Relaxed structures: Sn4SSe7

In a sheet of Sn4SSe7, one Se atom in 21 (site 7 of 7) was replaced by Cl, Sb or Bi. All runs used one cell of 36 atoms, in which the atoms and the in-plane lattice relaxed.

A sheet of Sn4SSe7, relaxed in r2SCAN (our DFT code):
36
Lattice="11.4562 0 0 0 13.2047 0 0 0 16.2834" pbc="T T F"
Se 1.909 1.106 6.528
Se 5.728 1.106 6.528
Se 9.547 1.106 6.528
Se 0 4.457 6.561
Se 3.819 4.457 6.561
Se 7.637 4.457 6.561
Se 0 10.948 6.56
Se 3.819 10.948 6.56
Se 7.637 10.948 6.56
S 1.909 7.702 6.76
S 5.728 7.702 6.76
S 9.547 7.702 6.76
Sn 1.909 3.315 8.124
Sn 5.728 3.315 8.124
Sn 9.547 3.315 8.124
Sn 0 13.195 8.103
Sn 3.819 13.195 8.103
Sn 7.637 13.195 8.103
Sn 0 6.624 8.182
Sn 3.819 6.624 8.182
Sn 7.637 6.624 8.182
Sn 1.909 9.876 8.158
Sn 5.728 9.876 8.158
Sn 9.547 9.876 8.158
Se 0 2.194 9.684
Se 3.819 2.194 9.684
Se 7.637 2.194 9.684
Se 1.909 5.487 9.741
Se 5.728 5.487 9.741
Se 9.547 5.487 9.741
Se 1.909 12.113 9.694
Se 5.728 12.113 9.694
Se 9.547 12.113 9.694
Se 0 8.812 9.759
Se 3.819 8.812 9.759
Se 7.637 8.812 9.759

A sheet of Sn4SSe7, relaxed in PBEsol (our DFT code):
36
Lattice="11.3631 0 0 0 13.0924 0 0 0 16.2834" pbc="T T F"
Se 1.894 1.097 6.516
Se 5.682 1.097 6.516
Se 9.469 1.097 6.516
Se 0 4.417 6.547
Se 3.788 4.417 6.547
Se 7.575 4.417 6.547
Se 0 10.856 6.549
Se 3.788 10.856 6.549
Se 7.575 10.856 6.549
S 1.894 7.638 6.745
S 5.682 7.638 6.745
S 9.469 7.638 6.745
Sn 1.894 3.286 8.123
Sn 5.682 3.286 8.123
Sn 9.469 3.286 8.123
Sn 0 13.083 8.104
Sn 3.788 13.083 8.104
Sn 7.575 13.083 8.104
Sn 0 6.567 8.179
Sn 3.788 6.567 8.179
Sn 7.575 6.567 8.179
Sn 1.894 9.794 8.161
Sn 5.682 9.794 8.161
Sn 9.469 9.794 8.161
Se 0 2.174 9.698
Se 3.788 2.174 9.698
Se 7.575 2.174 9.698
Se 1.894 12.012 9.709
Se 5.682 12.012 9.709
Se 9.469 12.012 9.709
Se 1.894 5.439 9.751
Se 5.682 5.439 9.751
Se 9.469 5.439 9.751
Se 0 8.737 9.772
Se 3.788 8.737 9.772
Se 7.575 8.737 9.772

A sheet of Sn4SSe7, relaxed in r2SCAN+rVV10 (our DFT code):
36
Lattice="11.3983 0 0 0 13.1376 0 0 0 16.2834" pbc="T T F"
Se 1.9 1.1 6.526
Se 5.699 1.1 6.526
Se 9.499 1.1 6.526
Se 0 4.433 6.556
Se 3.799 4.433 6.556
Se 7.599 4.433 6.556
Se 0 10.894 6.558
Se 3.799 10.894 6.558
Se 7.599 10.894 6.558
S 1.9 7.664 6.753
S 5.699 7.664 6.753
S 9.499 7.664 6.753
Sn 1.9 3.298 8.124
Sn 5.699 3.298 8.124
Sn 9.499 3.298 8.124
Sn 0 13.128 8.105
Sn 3.799 13.128 8.105
Sn 7.599 13.128 8.105
Sn 0 6.59 8.18
Sn 3.799 6.59 8.18
Sn 7.599 6.59 8.18
Sn 1.9 9.827 8.159
Sn 5.699 9.827 8.159
Sn 9.499 9.827 8.159
Se 0 2.183 9.689
Se 3.799 2.183 9.689
Se 7.599 2.183 9.689
Se 1.9 5.459 9.743
Se 5.699 5.459 9.743
Se 9.499 5.459 9.743
Se 1.9 12.052 9.699
Se 5.699 12.052 9.699
Se 9.499 12.052 9.699
Se 0 8.767 9.762
Se 3.799 8.767 9.762
Se 7.599 8.767 9.762

A sheet of Sn4SSe7, relaxed in HSE06 (VASP):
36
Lattice="11.4144 0 0 0 13.1544 0 0 0 16.2834" pbc="T T F"
Se 1.902 1.104 6.543
Se 5.707 1.104 6.543
Se 9.512 1.104 6.543
Se 0 4.439 6.574
Se 3.805 4.439 6.574
Se 7.61 4.439 6.574
Se 0 10.911 6.57
Se 3.805 10.911 6.57
Se 7.61 10.911 6.57
S 1.902 7.673 6.769
S 5.707 7.673 6.769
S 9.512 7.673 6.769
Sn 1.902 3.303 8.128
Sn 5.707 3.303 8.128
Sn 9.512 3.303 8.128
Sn 0 13.145 8.106
Sn 3.805 13.145 8.106
Sn 7.61 13.145 8.106
Sn 0 6.599 8.179
Sn 3.805 6.599 8.179
Sn 7.61 6.599 8.179
Sn 1.902 9.839 8.153
Sn 5.707 9.839 8.153
Sn 9.512 9.839 8.153
Se 0 2.184 9.677
Se 3.805 2.184 9.677
Se 7.61 2.184 9.677
Se 1.902 5.467 9.729
Se 5.707 5.467 9.729
Se 9.512 5.467 9.729
Se 0 8.778 9.743
Se 3.805 8.778 9.743
Se 7.61 8.778 9.743
Se 1.902 12.063 9.682
Se 5.707 12.063 9.682
Se 9.512 12.063 9.682

Cl substituting for Se (site 7 of 7) in a sheet of Sn4SSe7, 1 in 21, relaxed in r2SCAN (our DFT code):
36
Lattice="11.4931 0 0 0 13.1988 0 0 0 16.2834" pbc="T T F"
Se 5.714 1.068 6.528
Se 9.61 1.068 6.528
Se 7.662 4.457 6.509
Cl 1.916 1.084 6.602
Se 0.036 4.444 6.551
Se 3.795 4.444 6.551
Se -0.001 10.989 6.562
Se 3.832 10.989 6.562
Se 7.662 10.957 6.563
S 1.916 7.689 6.742
S 5.737 7.693 6.73
S 9.587 7.693 6.73
Sn 5.753 3.322 8.091
Sn 9.571 3.322 8.091
Sn 7.662 6.612 8.146
Sn 1.916 9.865 8.144
Sn 7.662 13.186 8.109
Sn 1.916 3.438 8.207
Sn 3.84 6.639 8.163
Sn 11.484 6.639 8.163
Sn 5.757 9.854 8.157
Sn 9.568 9.854 8.157
Sn 3.927 13.129 8.186
Sn 11.397 13.129 8.186
Se 0.03 2.17 9.648
Se 3.801 2.17 9.648
Se 7.662 2.188 9.669
Se 5.743 5.495 9.714
Se 9.581 5.495 9.714
Se 5.787 12.092 9.75
Se 9.537 12.092 9.75
Se 1.916 12.157 9.666
Se 1.916 5.558 9.781
Se 3.835 8.812 9.756
Se 7.662 8.772 9.754
Se 11.489 8.812 9.756

Cl substituting for Se (site 7 of 7) in a sheet of Sn4SSe7, 1 in 21, relaxed in PBEsol (our DFT code):
36
Lattice="11.4021 0 0 0 13.0842 0 0 0 16.2834" pbc="T T F"
Se 5.673 1.06 6.518
Se 9.53 1.06 6.518
Se 0.034 4.404 6.537
Se 3.766 4.404 6.537
Se 7.601 4.416 6.495
Cl 1.9 1.081 6.601
Se -0.001 10.893 6.551
Se 3.801 10.893 6.551
Se 7.601 10.863 6.553
S 1.9 7.622 6.727
S 5.689 7.628 6.714
S 9.513 7.628 6.714
Sn 5.709 3.293 8.093
Sn 9.494 3.293 8.093
Sn 7.601 6.554 8.139
Sn 1.9 9.78 8.149
Sn 7.601 13.071 8.112
Sn 1.9 3.402 8.201
Sn 3.808 6.58 8.159
Sn 11.395 6.58 8.159
Sn 5.711 9.771 8.16
Sn 9.492 9.771 8.16
Sn 3.896 13.015 8.183
Sn 11.307 13.015 8.183
Se 0.028 2.151 9.661
Se 3.773 2.151 9.661
Se 7.601 2.168 9.684
Se 5.7 5.45 9.723
Se 9.503 5.45 9.723
Se 1.9 12.053 9.68
Se 1.9 5.512 9.788
Se 3.806 8.733 9.769
Se 7.601 8.692 9.765
Se 11.397 8.733 9.769
Se 5.743 11.986 9.764
Se 9.46 11.986 9.764

Cl substituting for Se (site 7 of 7) in a sheet of Sn4SSe7, 1 in 21, relaxed in r2SCAN+rVV10 (our DFT code):
36
Lattice="11.4349 0 0 0 13.1314 0 0 0 16.2834" pbc="T T F"
Se 5.685 1.064 6.526
Se 9.562 1.064 6.526
Se 0.036 4.418 6.547
Se 3.776 4.418 6.547
Se 7.623 4.433 6.505
Cl 1.906 1.081 6.603
Se 0.001 10.934 6.559
Se 3.811 10.934 6.559
Se 7.623 10.901 6.56
S 1.906 7.65 6.736
S 5.707 7.654 6.723
S 9.539 7.654 6.723
Sn 5.725 3.305 8.092
Sn 9.522 3.305 8.092
Sn 7.623 6.578 8.144
Sn 1.906 9.815 8.146
Sn 7.623 13.119 8.109
Sn 1.906 3.417 8.207
Sn 3.82 6.604 8.161
Sn 11.427 6.604 8.161
Sn 5.727 9.805 8.158
Sn 9.519 9.805 8.158
Sn 3.906 13.063 8.187
Sn 11.34 13.063 8.187
Se 0.027 2.16 9.654
Se 3.784 2.16 9.654
Se 7.623 2.176 9.673
Se 5.715 5.467 9.717
Se 9.532 5.467 9.717
Se 1.906 12.094 9.672
Se 1.906 5.531 9.782
Se 7.623 8.726 9.756
Se 3.816 8.766 9.759
Se 11.431 8.766 9.759
Se 5.758 12.03 9.753
Se 9.488 12.03 9.753

Cl substituting for Se (site 7 of 7) in a sheet of Sn4SSe7, 1 in 21, relaxed in HSE06 (VASP):
36
Lattice="11.4557 0 0 0 13.1438 0 0 0 16.2834" pbc="T T F"
Se 5.696 1.064 6.542
Se 9.578 1.064 6.542
Se 7.637 4.435 6.522
Cl 1.909 1.077 6.607
Se 0.039 4.424 6.566
Se 3.78 4.424 6.566
Se 3.822 10.942 6.571
Se 7.637 10.913 6.574
Se 11.453 10.942 6.571
S 5.719 7.66 6.741
S 9.555 7.66 6.741
S 1.909 7.655 6.753
Sn 5.734 3.309 8.095
Sn 9.54 3.309 8.095
Sn 7.637 6.583 8.145
Sn 1.909 9.824 8.141
Sn 7.637 13.132 8.111
Sn 1.909 3.429 8.216
Sn 3.828 6.613 8.161
Sn 11.446 6.613 8.161
Sn 5.738 9.813 8.154
Sn 9.536 9.813 8.154
Sn 3.917 13.072 8.185
Sn 11.358 13.072 8.185
Se 0.032 2.16 9.638
Se 3.787 2.16 9.638
Se 7.637 2.18 9.66
Se 5.724 5.474 9.703
Se 9.55 5.474 9.703
Se 7.637 8.735 9.74
Se 3.824 8.777 9.742
Se 11.45 8.777 9.742
Se 5.769 12.039 9.739
Se 9.505 12.039 9.739
Se 1.909 12.107 9.652
Se 1.909 5.543 9.773

Sb substituting for Se (site 7 of 7) in a sheet of Sn4SSe7, 1 in 21, relaxed in r2SCAN (our DFT code):
36
Lattice="11.3836 0 0 0 13.2934 0 0 0 16.2834" pbc="T T F"
Sb 1.897 1.12 6.231
Se 5.656 1.115 6.499
Se 9.523 1.115 6.499
Se 3.844 4.569 6.517
Se 11.334 4.569 6.517
Se 7.589 4.48 6.552
Se 3.798 10.998 6.607
Se 7.589 11.044 6.579
Se 11.38 10.998 6.607
S 1.897 7.769 6.774
S 5.715 7.775 6.767
S 9.463 7.775 6.767
Sn 1.897 3.349 8.038
Sn 5.673 3.344 8.097
Sn 9.505 3.344 8.097
Sn 7.589 13.29 8.095
Sn 3.805 6.672 8.174
Sn 7.589 6.657 8.181
Sn 11.374 6.672 8.174
Sn 1.897 9.926 8.201
Sn 5.697 9.927 8.179
Sn 9.481 9.927 8.179
Sn 0.031 13.262 8.206
Sn 3.764 13.262 8.206
Se 7.589 2.201 9.648
Se 3.808 2.235 9.701
Se 11.37 2.235 9.701
Se 1.897 5.479 9.695
Se 5.695 5.516 9.739
Se 9.483 5.516 9.739
Se 5.701 12.197 9.71
Se 9.478 12.197 9.71
Se 3.802 8.845 9.787
Se 11.376 8.845 9.787
Se 7.589 8.869 9.783
Se 1.897 12.13 9.815

Sb substituting for Se (site 7 of 7) in a sheet of Sn4SSe7, 1 in 21, relaxed in PBEsol (our DFT code):
36
Lattice="11.2674 0 0 0 13.1793 0 0 0 16.2834" pbc="T T F"
Sb 1.878 1.092 6.256
Se 5.55 1.094 6.494
Se 9.473 1.094 6.494
Se 7.512 4.428 6.52
Se 3.796 4.526 6.495
Se 11.227 4.526 6.495
Se 0.002 10.934 6.607
Se 3.754 10.934 6.607
Se 7.512 10.954 6.556
S 1.878 7.716 6.749
S 5.655 7.717 6.735
S 9.369 7.717 6.735
Sn 1.878 3.318 8.05
Sn 7.512 0 8.079
Sn 5.609 3.311 8.084
Sn 9.414 3.311 8.084
Sn 3.766 6.617 8.156
Sn 7.512 6.594 8.152
Sn 11.257 6.617 8.156
Sn 1.878 9.846 8.206
Sn 5.641 9.846 8.176
Sn 9.382 9.846 8.176
Sn 0.037 13.149 8.255
Sn 3.719 13.149 8.255
Se 7.512 2.18 9.648
Se 3.771 2.228 9.735
Se 11.252 2.228 9.735
Se 1.878 5.435 9.7
Se 5.638 5.465 9.732
Se 9.385 5.465 9.732
Se 5.663 12.084 9.734
Se 9.36 12.084 9.734
Se 3.767 8.764 9.794
Se 7.512 8.778 9.782
Se 11.257 8.764 9.794
Se 1.878 12.005 9.87

Sb substituting for Se (site 7 of 7) in a sheet of Sn4SSe7, 1 in 21, relaxed in r2SCAN+rVV10 (our DFT code):
36
Lattice="11.324 0 0 0 13.2255 0 0 0 16.2834" pbc="T T F"
Sb 1.887 1.113 6.234
Se 5.621 1.106 6.498
Se 9.478 1.106 6.498
Se 3.821 4.543 6.512
Se 7.549 4.455 6.545
Se 11.277 4.543 6.512
Se 3.778 10.947 6.606
Se 11.32 10.947 6.606
Se 7.549 10.988 6.577
S 1.887 7.733 6.766
S 5.685 7.738 6.759
S 9.414 7.738 6.759
Sn 1.887 3.33 8.042
Sn 5.642 3.326 8.094
Sn 9.456 3.326 8.094
Sn 7.549 13.222 8.096
Sn 3.784 6.639 8.17
Sn 7.549 6.621 8.175
Sn 11.314 6.639 8.17
Sn 1.887 9.877 8.203
Sn 5.668 9.878 8.181
Sn 9.431 9.878 8.181
Sn 0.032 13.195 8.211
Sn 3.742 13.195 8.211
Se 3.789 2.224 9.708
Se 7.549 2.191 9.65
Se 11.31 2.224 9.708
Se 1.887 5.453 9.697
Se 5.665 5.486 9.738
Se 9.434 5.486 9.738
Se 5.673 12.134 9.717
Se 9.426 12.134 9.717
Se 3.782 8.798 9.79
Se 7.549 8.82 9.785
Se 11.317 8.798 9.79
Se 1.887 12.067 9.824

Sb substituting for Se (site 7 of 7) in a sheet of Sn4SSe7, 1 in 21, relaxed in HSE06 (VASP):
36
Lattice="11.3348 0 0 0 13.2442 0 0 0 16.2834" pbc="T T F"
Sb 1.889 1.115 6.252
Se 5.61 1.111 6.511
Se 9.503 1.111 6.511
Se 3.828 4.551 6.526
Se 11.285 4.551 6.526
Se 7.557 4.459 6.558
Se 0.003 10.966 6.626
Se 3.775 10.966 6.626
Se 7.557 11.006 6.582
S 1.889 7.742 6.785
S 5.691 7.747 6.771
S 9.423 7.747 6.771
Sn 1.889 3.336 8.047
Sn 7.557 0 8.08
Sn 5.647 3.331 8.094
Sn 9.466 3.331 8.094
Sn 3.79 6.647 8.167
Sn 7.557 6.631 8.17
Sn 11.324 6.647 8.167
Sn 1.889 9.887 8.207
Sn 5.673 9.891 8.172
Sn 9.44 9.891 8.172
Sn 0.033 13.212 8.233
Sn 3.745 13.212 8.233
Se 7.557 2.19 9.629
Se 3.795 2.231 9.701
Se 11.318 2.231 9.701
Se 1.889 5.457 9.681
Se 5.672 5.497 9.721
Se 9.441 5.497 9.721
Se 5.686 12.15 9.698
Se 9.427 12.15 9.698
Se 3.789 8.808 9.773
Se 7.557 8.836 9.762
Se 11.324 8.808 9.773
Se 1.889 12.076 9.825

Bi substituting for Se (site 7 of 7) in a sheet of Sn4SSe7, 1 in 21, relaxed in r2SCAN (our DFT code):
36
Lattice="11.3913 0 0 0 13.3061 0 0 0 16.2834" pbc="T T F"
Bi 1.899 1.116 6.145
Se 5.647 1.115 6.498
Se 9.541 1.115 6.498
Se 3.852 4.585 6.516
Se 11.336 4.585 6.516
Se 7.594 4.482 6.552
Se 3.801 11.004 6.615
Se 11.388 11.004 6.615
Se 7.594 11.055 6.58
S 1.899 7.778 6.779
S 5.723 7.785 6.769
S 9.466 7.785 6.769
Sn 1.899 3.362 8.044
Sn 7.594 -0.001 8.084
Sn 5.675 3.347 8.093
Sn 9.514 3.347 8.093
Sn 3.81 6.683 8.175
Sn 7.594 6.66 8.181
Sn 11.378 6.683 8.175
Sn 1.899 9.934 8.207
Sn 5.704 9.935 8.183
Sn 9.484 9.935 8.183
Sn 0.027 13.269 8.228
Sn 3.77 13.269 8.228
Se 7.594 2.201 9.639
Se 3.812 2.239 9.704
Se 11.377 2.239 9.704
Se 1.899 5.485 9.694
Se 5.699 5.52 9.737
Se 9.49 5.52 9.737
Se 5.712 12.208 9.712
Se 9.477 12.208 9.712
Se 3.806 8.852 9.79
Se 7.594 8.875 9.785
Se 11.382 8.852 9.79
Se 1.899 12.135 9.831

Bi substituting for Se (site 7 of 7) in a sheet of Sn4SSe7, 1 in 21, relaxed in PBEsol (our DFT code):
36
Lattice="11.2723 0 0 0 13.1925 0 0 0 16.2834" pbc="T T F"
Bi 1.879 1.084 6.173
Se 5.527 1.091 6.492
Se 9.503 1.091 6.492
Se 7.515 4.428 6.516
Se 3.801 4.543 6.493
Se 11.229 4.543 6.493
Se 0.003 10.946 6.619
Se 3.755 10.946 6.619
Se 7.515 10.962 6.554
S 5.66 7.727 6.736
S 9.37 7.727 6.736
S 1.879 7.727 6.754
Sn 7.515 0.003 8.061
Sn 1.879 3.332 8.055
Sn 5.608 3.314 8.077
Sn 9.422 3.314 8.077
Sn 7.515 6.597 8.15
Sn 3.77 6.629 8.157
Sn 11.259 6.629 8.157
Sn 1.879 9.855 8.215
Sn 5.647 9.854 8.18
Sn 9.383 9.854 8.18
Sn 0.035 13.156 8.284
Sn 3.723 13.156 8.284
Se 7.515 2.18 9.634
Se 3.773 2.234 9.74
Se 11.257 2.234 9.74
Se 1.879 5.442 9.7
Se 5.64 5.468 9.728
Se 9.389 5.468 9.728
Se 5.68 12.095 9.735
Se 9.35 12.095 9.735
Se 3.771 8.773 9.798
Se 7.515 8.782 9.784
Se 11.259 8.773 9.798
Se 1.879 12.009 9.892

Bi substituting for Se (site 7 of 7) in a sheet of Sn4SSe7, 1 in 21, relaxed in r2SCAN+rVV10 (our DFT code):
36
Lattice="11.3314 0 0 0 13.2373 0 0 0 16.2834" pbc="T T F"
Bi 1.889 1.107 6.15
Se 5.609 1.105 6.496
Se 9.499 1.105 6.496
Se 7.554 4.456 6.543
Se 3.829 4.559 6.51
Se 11.28 4.559 6.51
Se 3.781 10.954 6.615
Se 7.554 10.997 6.577
Se 11.328 10.954 6.615
S 1.889 7.742 6.77
S 5.692 7.748 6.761
S 9.416 7.748 6.761
Sn 1.889 3.343 8.048
Sn 5.643 3.329 8.089
Sn 9.465 3.329 8.089
Sn 7.554 13.236 8.084
Sn 3.79 6.649 8.169
Sn 7.554 6.624 8.175
Sn 11.319 6.649 8.169
Sn 1.889 9.885 8.209
Sn 5.675 9.885 8.185
Sn 9.434 9.885 8.185
Sn 0.029 13.201 8.236
Sn 3.748 13.201 8.236
Se 7.554 2.191 9.64
Se 3.792 2.23 9.712
Se 11.316 2.23 9.712
Se 1.889 5.46 9.695
Se 5.668 5.49 9.735
Se 9.44 5.49 9.735
Se 5.686 12.143 9.719
Se 9.423 12.143 9.719
Se 3.786 8.805 9.792
Se 7.554 8.825 9.788
Se 11.322 8.805 9.792
Se 1.889 12.07 9.842

Bi substituting for Se (site 7 of 7) in a sheet of Sn4SSe7, 1 in 21, relaxed in HSE06 (VASP):
36
Lattice="11.3444 0 0 0 13.2559 0 0 0 16.2834" pbc="T T F"
Bi 1.891 1.112 6.16
Se 5.606 1.11 6.508
Se 9.52 1.11 6.508
Se 3.837 4.568 6.524
Se 11.289 4.568 6.524
Se 7.563 4.463 6.558
Se 0.002 10.97 6.634
Se 3.78 10.97 6.634
Se 7.563 11.014 6.584
S 1.891 7.751 6.792
S 5.699 7.757 6.776
S 9.427 7.757 6.776
Sn 7.563 0.001 8.07
Sn 1.891 3.349 8.051
Sn 5.65 3.334 8.088
Sn 9.476 3.334 8.088
Sn 7.563 6.634 8.173
Sn 3.796 6.657 8.17
Sn 11.33 6.657 8.17
Sn 1.891 9.894 8.214
Sn 5.681 9.898 8.179
Sn 9.445 9.898 8.179
Sn 0.03 13.219 8.249
Sn 3.751 13.219 8.249
Se 7.563 2.189 9.619
Se 3.799 2.234 9.701
Se 11.326 2.234 9.701
Se 1.891 5.461 9.68
Se 5.677 5.499 9.721
Se 9.449 5.499 9.721
Se 5.697 12.161 9.699
Se 9.429 12.161 9.699
Se 3.793 8.815 9.778
Se 7.563 8.841 9.768
Se 11.333 8.815 9.778
Se 1.891 12.083 9.837
